Relaxed structures: Mn2V3O8

In Mn2V3O8, one Mn atom in 4 was replaced by Fe or Bi. All runs used one cell of 26 atoms, in which the atoms and the lattice relaxed.

Mn2V3O8 (C2/m), spin-polarized, relaxed in r2SCAN:
{"group": "C2/m", "cell": {"a": 10.554, "b": 5.814, "c": 4.834, "beta": 110.39}, "sites": [["Mn", "4i", 0.2265, 0.5, 0.155], ["O", "4i", 0.1009, 0, 0.4041], ["O", "4i", 0.1101, 0.5, 0.428], ["O", "8j", 0.1153, 0.2281, 0.8974], ["V", "2a", 0, 0, 0], ["V", "4h", 0, 0.2754, 0.5]]}

Mn2V3O8 (C2/m), spin-polarized, relaxed in PBEsol:
{"group": "C2/m", "cell": {"a": 10.619, "b": 5.638, "c": 4.801, "beta": 112.51}, "sites": [["Mn", "4i", 0.2287, 0.5, 0.1792], ["O", "4i", 0.1038, 0, 0.4218], ["O", "4i", 0.1134, 0.5, 0.4193], ["O", "8j", 0.1157, 0.2312, 0.9076], ["V", "2a", 0, 0, 0], ["V", "4h", 0, 0.2834, 0.5]]}

Fe substituting for Mn in Mn2V3O8 (C2/m), 1 in 4, spin-polarized, relaxed in r2SCAN:
26
Lattice="0 -5.7821 0 -5.2516 -2.891 0.0012 -1.9464 2.891 -9.0857" pbc="T T T"
V -1.95 -2.891 -9.077
O -3.344 -1.564 -8.607
O -3.344 1.564 -8.607
Mn -5.084 -2.891 -8.395
O -6.784 -5.782 -7.239
O -6.745 -2.891 -7.166
V -2.775 -1.3 -6.817
V -2.775 1.3 -6.817
O -3.986 -2.891 -6.38
O -4.047 0 -6.391
Fe -5.731 -5.782 -5.215
O -2.173 -4.192 -5.011
O -2.173 -1.59 -5.011
V -3.574 -2.891 -4.552
O -4.983 -4.234 -4.102
O -4.983 -1.548 -4.102
Mn -1.472 0 -3.84
O -3.226 -2.891 -2.717
O -3.151 -5.782 -2.615
V -4.438 -7.081 -2.271
V -4.438 -4.483 -2.271
O -0.472 -2.891 -1.936
O -0.4 0 -1.84
Mn -2.13 -2.891 -0.705
O -3.872 -7.348 -0.478
O -3.872 -4.216 -0.478

Fe substituting for Mn in Mn2V3O8 (C2/m), 1 in 4, spin-polarized, relaxed in PBEsol (doubtful):
26
Lattice="0 -5.6304 0 -5.2437 -2.8152 0.0569 -1.847 2.8152 -8.8681" pbc="T T T"
V -7.085 -5.63 -8.788
O -3.231 -1.521 -8.462
O -3.231 1.521 -8.462
Mn -5.004 -2.815 -8.038
O -6.651 -2.815 -6.99
O -6.691 -5.63 -6.926
V -2.704 -1.251 -6.638
V -2.704 1.251 -6.638
O -3.951 -2.815 -6.288
O -4.022 0 -6.202
Fe -5.655 -5.63 -5.149
O -2.19 -4.112 -4.832
O -2.19 -1.518 -4.832
V -3.56 -2.815 -4.373
O -4.933 -4.141 -4.008
O -4.933 -1.489 -4.008
Mn -1.442 0 -3.672
O -3.08 -5.63 -2.58
O -3.099 -2.815 -2.51
V -4.378 -6.894 -2.192
V -4.378 -4.367 -2.192
O -5.599 -2.815 -1.822
O -0.429 -2.815 -1.819
Mn -2.07 -2.815 -0.773
O -3.878 -7.14 -0.351
O -3.878 -4.121 -0.351

Bi substituting for Mn in Mn2V3O8 (C2/m), 1 in 4, spin-polarized, relaxed in r2SCAN:
26
Lattice="0 -5.899 0 -5.409 -2.9495 0.0643 -1.8949 2.9495 -9.1233" pbc="T T T"
V -1.987 -2.949 -9.121
O -3.352 -1.602 -8.717
O -3.352 1.602 -8.717
Mn -5.134 -2.949 -8.349
O -1.531 -2.949 -7.311
O -6.878 -2.949 -7.131
V -2.76 -1.337 -6.913
V -2.76 1.337 -6.913
O -4.094 0 -6.634
O -3.953 -2.949 -6.451
Bi -5.716 -5.899 -5.174
O -2.374 -4.352 -4.97
O -2.374 -1.547 -4.97
V -3.59 -2.949 -4.511
O -5.036 -4.182 -3.976
O -5.036 -1.717 -3.976
Mn -1.553 0 -3.728
O -3.269 -5.899 -2.56
O -3.231 -2.949 -2.584
V -4.463 -7.289 -2.129
V -4.463 -4.509 -2.129
O -5.75 -5.899 -1.991
O -5.783 -2.949 -1.767
Mn -2.034 -2.949 -0.801
O -4.064 -7.48 -0.386
O -4.064 -4.318 -0.386

Bi substituting for Mn in Mn2V3O8 (C2/m), 1 in 4, spin-polarized, relaxed in PBEsol:
26
Lattice="0 -5.7086 0 -5.415 -2.8543 0.066 -1.8937 2.8543 -9.0903" pbc="T T T"
O -3.361 -1.539 -8.708
O -3.361 1.539 -8.708
Mn -5.159 -2.854 -8.264
O -1.553 -2.854 -7.293
O -6.849 -2.854 -7.112
V -2.759 -1.31 -6.901
V -2.759 1.31 -6.901
O -4.074 0 -6.641
O -3.978 -2.854 -6.397
Bi -5.752 -5.709 -5.226
O -2.334 -4.232 -4.953
O -2.334 -1.476 -4.953
V -3.563 -2.854 -4.425
O -5.023 -4.092 -3.942
O -5.023 -1.617 -3.942
Mn -1.501 0 -3.697
O -3.154 -5.709 -2.564
O -3.239 -2.854 -2.548
V -4.488 -6.931 -2.121
V -4.488 -4.486 -2.121
O -0.465 -2.854 -1.937
O -5.776 -2.854 -1.828
Mn -2.143 -2.854 -0.796
O -4.056 -7.231 -0.375
O -4.056 -4.186 -0.375
V -0.111 -5.709 -0.075
